Relaxed structures: Hg5Zn2Se7

In Hg5Zn2Se7, one Se atom in 14 (site 2 of 4) was replaced by S, As or Sb. All runs used one cell of 28 atoms, in which the atoms and the lattice relaxed.

Hg5Zn2Se7 (P1), relaxed in r2SCAN (our DFT code):
28
Lattice="6.7114 -3.0288 -0.0148 5.349 3.0302 9.4115 -1.3648 -6.0617 9.4277" pbc="T T T"
Se 4.729 -2.033 0.816
Hg 2.643 -0.439 1.316
Zn 5.368 -3.464 2.714
Hg 1.298 -3.461 4.127
Se 6.029 -2.14 4.695
Hg 4.06 -0.431 5.291
Se 1.917 -1.819 6.123
Zn 6.677 -3.465 6.679
Se 4.807 -4.914 7.334
Se 4.809 1.146 7.333
Hg 2.709 -3.466 8.088
Hg 9.421 -0.435 8.072
Se 0.617 -5.067 8.59
Se 7.33 -2.035 8.574
Hg 5.359 -6.5 9.422
Hg 5.36 -0.44 9.422
Se 3.366 -2.035 10.243
Hg 7.991 -3.469 10.728
Se 5.883 -4.908 11.499
Se 5.884 1.153 11.498
Zn 4.004 -3.466 12.141
Se 2.061 -4.858 12.716
Se 8.773 -1.826 12.701
Hg 6.646 -6.491 13.539
Se 4.665 -2.141 14.122
Hg 9.408 -3.462 14.704
Se 7.264 -4.849 15.536
Zn 5.313 -3.466 16.106

Hg5Zn2Se7 (P1), relaxed in PBEsol (our DFT code):
28
Lattice="6.6696 -3.0053 -0.009 5.323 3.005 9.3475 -1.3456 -6.0086 9.3555" pbc="T T T"
Se 4.699 -2.019 0.806
Hg 2.637 -0.435 1.317
Zn 5.34 -3.435 2.699
Hg 1.293 -3.429 4.082
Se 5.997 -2.114 4.667
Hg 4.039 -0.428 5.268
Se 1.912 -1.809 6.073
Zn 6.645 -3.435 6.637
Se 4.78 -4.873 7.288
Se 4.779 1.137 7.288
Hg 2.689 -3.436 8.024
Hg 9.359 -0.432 8.016
Se 0.623 -5.023 8.536
Se 7.293 -2.019 8.528
Hg 5.331 -6.448 9.353
Hg 5.33 -0.439 9.353
Se 3.353 -2.018 10.162
Hg 7.96 -3.439 10.664
Se 5.864 -4.867 11.411
Se 5.863 1.142 11.412
Zn 3.994 -3.434 12.055
Se 2.061 -4.819 12.63
Se 8.73 -1.815 12.621
Hg 6.617 -6.434 13.429
Se 4.651 -2.113 14.023
Hg 9.362 -3.432 14.615
Se 7.236 -4.814 15.42
Zn 5.299 -3.434 15.993

Hg5Zn2Se7 (P1), relaxed in B3LYP (our DFT code):
28
Lattice="6.8839 -3.0897 -0.0164 5.4749 3.0695 9.5917 -1.3761 -6.1266 9.5919" pbc="T T T"
Se 4.847 -2.072 0.84
Zn 5.55 -3.542 2.758
Hg 1.296 -3.488 4.185
Se 6.196 -2.184 4.79
Hg 4.161 -0.427 5.394
Se 2.007 -1.874 6.224
Zn 6.899 -3.543 6.803
Se 4.942 -4.969 7.457
Se 4.926 1.173 7.465
Hg 2.758 -3.505 8.275
Hg 9.626 -0.451 8.267
Se 7.52 -2.076 8.743
Se 0.653 -5.129 8.751
Hg 5.438 -6.596 9.532
Hg 5.422 -0.453 9.541
Se 3.455 -2.056 10.44
Hg 1.31 -6.527 10.966
Hg 8.177 -3.473 10.957
Se 6.074 -5.001 11.673
Se 6.058 1.142 11.681
Zn 4.157 -3.525 12.358
Se 9.016 -1.853 12.95
Se 2.149 -4.906 12.958
Hg 6.787 -6.561 13.769
Se 4.804 -2.168 14.39
Hg 9.652 -3.5 14.978
Se 7.498 -4.947 15.807
Zn 5.506 -3.526 16.403

Hg5Zn2Se7 (P1), relaxed in HSE06 (VASP):
28
Lattice="6.7412 -3.0134 -0.0025 5.3888 3.012 9.4154 -1.3488 -6.0203 9.4152" pbc="T T T"
Se 4.746 -2.013 0.816
Hg 2.647 -0.434 1.323
Zn 5.402 -3.45 2.717
Hg 1.301 -3.434 4.132
Se 6.065 -2.118 4.707
Hg 4.087 -0.422 5.282
Se 1.955 -1.818 6.118
Zn 6.732 -3.449 6.697
Se 4.838 -4.891 7.333
Se 4.836 1.132 7.334
Hg 2.744 -3.446 8.091
Hg 9.484 -0.436 8.09
Se 0.645 -5.02 8.597
Se 7.385 -2.011 8.596
Hg 5.389 -6.46 9.413
Hg 5.388 -0.438 9.415
Se 3.396 -2.011 10.232
Hg 8.038 -3.445 10.737
Se 5.946 -4.89 11.493
Se 5.944 1.133 11.494
Zn 4.052 -3.447 12.133
Se 2.087 -4.826 12.71
Se 8.827 -1.817 12.709
Hg 6.692 -6.445 13.546
Se 4.715 -2.116 14.124
Hg 9.478 -3.433 14.696
Se 7.345 -4.828 15.533
Zn 5.381 -3.447 16.114

S substituting for Se (site 2 of 4) in Hg5Zn2Se7 (P1), 1 in 14, relaxed in r2SCAN (our DFT code):
28
Lattice="6.6883 -3.0178 -0.0161 5.33 3.0221 9.3867 -1.362 -6.0396 9.4021" pbc="T T T"
Se 4.7 -2.037 0.805
Hg 2.636 -0.42 1.338
Zn 5.345 -3.461 2.711
Hg 1.269 -3.458 4.118
Se 6.02 -2.117 4.677
Hg 4.039 -0.434 5.284
Se 1.909 -1.821 6.112
Zn 6.65 -3.457 6.654
Se 4.791 -4.918 7.315
Se 4.798 1.171 7.297
Hg 9.379 -0.371 7.981
Hg 2.707 -3.46 8.08
Se 7.306 -1.995 8.523
Se 0.632 -5.076 8.554
Hg 5.349 -6.507 9.401
Hg 5.316 -0.42 9.376
Se 3.346 -2.015 10.22
Hg 7.959 -3.406 10.682
Se 5.873 -4.883 11.461
Se 5.864 1.147 11.468
Zn 3.994 -3.451 12.108
Se 2.041 -4.816 12.702
Se 8.74 -1.834 12.701
Hg 6.622 -6.408 13.538
Se 4.642 -2.152 14.104
Hg 9.322 -3.504 14.702
S 7.231 -4.834 15.48
Zn 5.383 -3.517 16.038

S substituting for Se (site 2 of 4) in Hg5Zn2Se7 (P1), 1 in 14, relaxed in PBEsol (our DFT code):
28
Lattice="6.6448 -2.9945 -0.0111 5.3009 2.9959 9.3207 -1.3449 -5.9896 9.3312" pbc="T T T"
Se 4.666 -2.021 0.794
Hg 2.627 -0.416 1.334
Zn 5.312 -3.431 2.694
Hg 1.266 -3.429 4.075
Se 5.984 -2.091 4.647
Hg 4.019 -0.427 5.261
Se 1.902 -1.809 6.06
Zn 6.61 -3.429 6.61
Se 4.757 -4.879 7.269
Se 4.766 1.162 7.253
Hg 9.31 -0.371 7.923
Hg 2.682 -3.43 8.012
Se 0.632 -5.034 8.499
Se 7.266 -1.983 8.476
Hg 5.318 -6.455 9.334
Hg 5.292 -0.42 9.31
Se 3.333 -2 10.136
Hg 7.926 -3.386 10.617
Se 5.849 -4.847 11.375
Se 5.837 1.136 11.382
Zn 3.979 -3.422 12.019
Se 2.038 -4.781 12.615
Se 8.691 -1.826 12.62
Hg 6.594 -6.355 13.434
Se 4.622 -2.129 14.003
Hg 9.271 -3.479 14.612
S 7.2 -4.803 15.366
Zn 5.363 -3.49 15.922

S substituting for Se (site 2 of 4) in Hg5Zn2Se7 (P1), 1 in 14, relaxed in B3LYP (our DFT code):
28
Lattice="6.8507 -3.067 -0.0059 5.4702 3.0625 9.5703 -1.3669 -6.1081 9.5645" pbc="T T T"
Se 4.812 -2.069 0.827
Hg 2.67 -0.408 1.379
Zn 5.518 -3.523 2.763
Hg 1.265 -3.469 4.199
Se 6.194 -2.147 4.778
Hg 4.146 -0.443 5.372
Se 2.002 -1.869 6.226
Zn 6.867 -3.519 6.788
Se 4.93 1.19 7.422
Se 4.921 -4.962 7.451
Hg 9.598 -0.401 8.178
Hg 2.755 -3.507 8.287
Se 0.663 -5.138 8.717
Se 7.498 -2.025 8.704
Hg 5.434 -6.588 9.529
Hg 5.377 -0.43 9.499
Se 3.439 -2.031 10.425
Hg 8.147 -3.392 10.93
Se 6.068 -4.961 11.653
Se 6.04 1.135 11.659
Zn 4.149 -3.503 12.336
Se 2.142 -4.878 12.929
Se 8.986 -1.843 12.964
Hg 6.803 -6.481 13.762
Se 4.795 -2.176 14.377
Hg 9.589 -3.522 14.988
S 7.477 -4.924 15.761
Zn 5.589 -3.576 16.339

S substituting for Se (site 2 of 4) in Hg5Zn2Se7 (P1), 1 in 14, relaxed in HSE06 (VASP):
28
Lattice="6.7081 -3.0041 -0.0048 5.3634 3.0123 9.3994 -1.3487 -6.0088 9.3988" pbc="T T T"
Se 4.711 -2.022 0.802
Hg 2.641 -0.411 1.342
Zn 5.372 -3.446 2.719
Hg 1.265 -3.434 4.116
Se 6.051 -2.093 4.693
Hg 4.055 -0.431 5.291
Se 1.939 -1.828 6.11
Zn 6.693 -3.442 6.674
Se 4.81 -4.897 7.326
Se 4.819 1.161 7.305
Hg 9.42 -0.372 8.006
Hg 2.722 -3.444 8.094
Se 0.647 -5.041 8.568
Se 7.348 -1.975 8.552
Hg 5.364 -6.469 9.407
Hg 5.334 -0.412 9.379
Se 3.374 -1.997 10.217
Hg 8.007 -3.377 10.703
Se 5.93 -4.863 11.465
Se 5.916 1.136 11.471
Zn 4.034 -3.431 12.116
Se 2.07 -4.799 12.708
Se 8.783 -1.823 12.725
Hg 6.665 -6.375 13.537
Se 4.681 -2.127 14.12
Hg 9.377 -3.469 14.722
S 7.298 -4.825 15.486
Zn 5.436 -3.498 16.058

As substituting for Se (site 2 of 4) in Hg5Zn2Se7 (P1), 1 in 14, relaxed in r2SCAN (our DFT code):
28
Lattice="6.6909 -3.0036 -0.0063 5.3551 3.0284 9.4057 -1.37 -6.0586 9.4241" pbc="T T T"
Se 4.75 -2.041 0.814
Hg 2.656 -0.461 1.285
Zn 5.389 -3.45 2.719
Hg 1.29 -3.468 4.124
Se 6.06 -2.138 4.69
Hg 4.113 -0.428 5.28
Se 1.949 -1.822 6.109
Zn 6.691 -3.445 6.69
Se 4.821 -4.904 7.298
Se 4.774 1.162 7.351
Hg 9.343 -0.29 7.957
Hg 2.731 -3.472 8.078
Se 0.61 -5.038 8.598
Se 7.358 -2.04 8.594
Hg 5.302 -6.436 9.418
Hg 5.357 -0.479 9.387
Se 3.363 -2.041 10.245
Hg 7.949 -3.462 10.771
Se 5.883 -4.927 11.524
Se 5.91 1.129 11.468
Zn 4.019 -3.47 12.149
Se 2.068 -4.879 12.692
Se 8.796 -1.799 12.689
Hg 6.725 -6.441 13.675
Se 4.632 -2.098 14.119
Hg 9.189 -3.494 14.729
As 7.171 -4.79 15.547
Zn 5.235 -3.412 16.113

As substituting for Se (site 2 of 4) in Hg5Zn2Se7 (P1), 1 in 14, relaxed in PBEsol (our DFT code):
28
Lattice="6.6522 -2.9891 -0.0102 5.318 3.0126 9.3152 -1.3647 -6.0226 9.3344" pbc="T T T"
Se 4.709 -2.033 0.779
Hg 2.652 -0.445 1.289
Zn 5.349 -3.431 2.68
Hg 1.281 -3.446 4.063
Se 6.017 -2.112 4.636
Hg 4.073 -0.428 5.25
Se 1.931 -1.815 6.043
Zn 6.649 -3.424 6.619
Se 4.787 -4.871 7.242
Se 4.743 1.157 7.282
Hg 9.267 -0.331 7.874
Hg 2.693 -3.45 7.995
Se 0.606 -5.01 8.521
Se 7.303 -2.03 8.521
Hg 5.27 -6.42 9.33
Hg 5.315 -0.467 9.302
Se 3.339 -2.027 10.137
Hg 7.919 -3.442 10.677
Se 5.85 -4.892 11.403
Se 5.875 1.135 11.351
Zn 3.989 -3.446 12.035
Se 2.051 -4.846 12.584
Se 8.739 -1.794 12.58
Hg 6.659 -6.406 13.504
Se 4.605 -2.074 13.983
Hg 9.164 -3.466 14.614
As 7.136 -4.768 15.382
Zn 5.211 -3.398 15.954

As substituting for Se (site 2 of 4) in Hg5Zn2Se7 (P1), 1 in 14, relaxed in HSE06 (VASP):
28
Lattice="6.6775 -2.9873 0.0074 5.3723 3.0313 9.4595 -1.3576 -6.0472 9.463" pbc="T T T"
Se 4.755 -2.022 0.815
Hg 2.664 -0.474 1.29
Zn 5.366 -3.417 2.753
Hg 1.305 -3.456 4.139
Se 6.047 -2.11 4.736
Hg 4.099 -0.412 5.304
Se 1.952 -1.824 6.138
Zn 6.671 -3.415 6.755
Se 4.803 -4.901 7.342
Se 4.794 1.151 7.39
Hg 9.368 -0.28 8.022
Hg 2.741 -3.458 8.113
Se 0.628 -5.02 8.658
Se 7.365 -2.008 8.667
Hg 5.319 -6.397 9.47
Hg 5.368 -0.454 9.452
Se 3.373 -2.021 10.279
Hg 7.938 -3.455 10.818
Se 5.934 1.135 11.535
Se 5.889 -4.916 11.584
Zn 4.018 -3.449 12.21
Se 2.068 -4.878 12.751
Se 8.795 -1.8 12.754
Hg 6.725 -6.409 13.755
Se 4.667 -2.076 14.195
Hg 9.211 -3.479 14.787
As 7.215 -4.793 15.633
Zn 5.277 -3.39 16.207

Sb substituting for Se (site 2 of 4) in Hg5Zn2Se7 (P1), 1 in 14, relaxed in r2SCAN (our DFT code):
28
Lattice="6.7224 -3.0264 -0.0126 5.3697 3.0471 9.4584 -1.3779 -6.0882 9.4768" pbc="T T T"
Se 4.789 -2.042 0.827
Hg 2.665 -0.495 1.263
Zn 5.427 -3.457 2.723
Hg 1.317 -3.462 4.14
Se 6.065 -2.182 4.723
Hg 4.132 -0.437 5.286
Se 1.955 -1.822 6.142
Zn 6.728 -3.464 6.734
Se 4.835 -4.898 7.332
Se 4.799 1.148 7.388
Hg 2.729 -3.476 8.117
Hg 9.376 -0.411 8.112
Se 0.585 -5.019 8.678
Se 7.365 -2.105 8.684
Hg 5.393 -0.484 9.446
Hg 5.289 -6.422 9.453
Se 3.385 -2.058 10.303
Hg 7.983 -3.557 10.858
Se 5.92 1.142 11.525
Se 5.887 -4.97 11.591
Zn 4.035 -3.493 12.213
Se 2.096 -4.939 12.731
Se 8.818 -1.77 12.689
Hg 6.751 -6.577 13.687
Se 4.658 -2.092 14.184
Hg 9.312 -3.408 14.72
Sb 7.215 -4.811 15.648
Zn 5.138 -3.312 16.258

Sb substituting for Se (site 2 of 4) in Hg5Zn2Se7 (P1), 1 in 14, relaxed in PBEsol (our DFT code):
28
Lattice="6.6831 -3.0075 -0.0128 5.3392 3.0311 9.3693 -1.3681 -6.0453 9.3829" pbc="T T T"
Se 4.747 -2.031 0.793
Hg 2.658 -0.474 1.269
Zn 5.386 -3.439 2.685
Hg 1.305 -3.439 4.079
Se 6.024 -2.155 4.667
Hg 4.094 -0.437 5.261
Se 1.942 -1.816 6.074
Zn 6.694 -3.437 6.662
Se 4.811 -4.859 7.281
Se 4.77 1.141 7.319
Hg 2.701 -3.451 8.034
Hg 9.319 -0.435 8.031
Se 0.59 -4.987 8.596
Se 7.317 -2.082 8.605
Hg 5.272 -6.403 9.373
Hg 5.35 -0.474 9.363
Se 3.363 -2.04 10.194
Hg 7.96 -3.512 10.757
Se 5.893 1.146 11.408
Se 5.866 -4.922 11.472
Zn 4.01 -3.461 12.098
Se 2.085 -4.9 12.62
Se 8.769 -1.765 12.589
Hg 6.686 -6.534 13.509
Se 4.634 -2.061 14.046
Hg 9.294 -3.372 14.625
Sb 7.178 -4.782 15.478
Zn 5.121 -3.293 16.095

Sb substituting for Se (site 2 of 4) in Hg5Zn2Se7 (P1), 1 in 14, relaxed in HSE06 (VASP):
28
Lattice="6.7005 -3.0197 -0.0168 5.352 3.0529 9.4999 -1.3774 -6.0706 9.5113" pbc="T T T"
Se 4.795 -2.032 0.829
Hg 2.667 -0.521 1.25
Zn 5.406 -3.433 2.749
Hg 1.317 -3.453 4.157
Se 6.039 -2.163 4.759
Hg 4.105 -0.425 5.281
Se 1.945 -1.822 6.168
Zn 6.68 -3.449 6.783
Se 4.787 -4.909 7.347
Se 4.793 1.139 7.409
Hg 2.736 -3.454 8.144
Hg 9.376 -0.389 8.16
Se 0.591 -4.988 8.738
Se 7.339 -2.068 8.727
Hg 5.285 -6.375 9.483
Hg 5.361 -0.456 9.483
Se 3.362 -2.032 10.336
Hg 7.917 -3.544 10.861
Se 5.859 -4.965 11.637
Se 5.908 1.143 11.578
Zn 4.01 -3.476 12.26
Se 8.771 -1.762 12.719
Se 2.067 -4.936 12.771
Hg 6.736 -6.541 13.763
Se 4.651 -2.071 14.253
Hg 9.263 -3.403 14.71
Sb 7.208 -4.805 15.721
Zn 5.146 -3.279 16.349
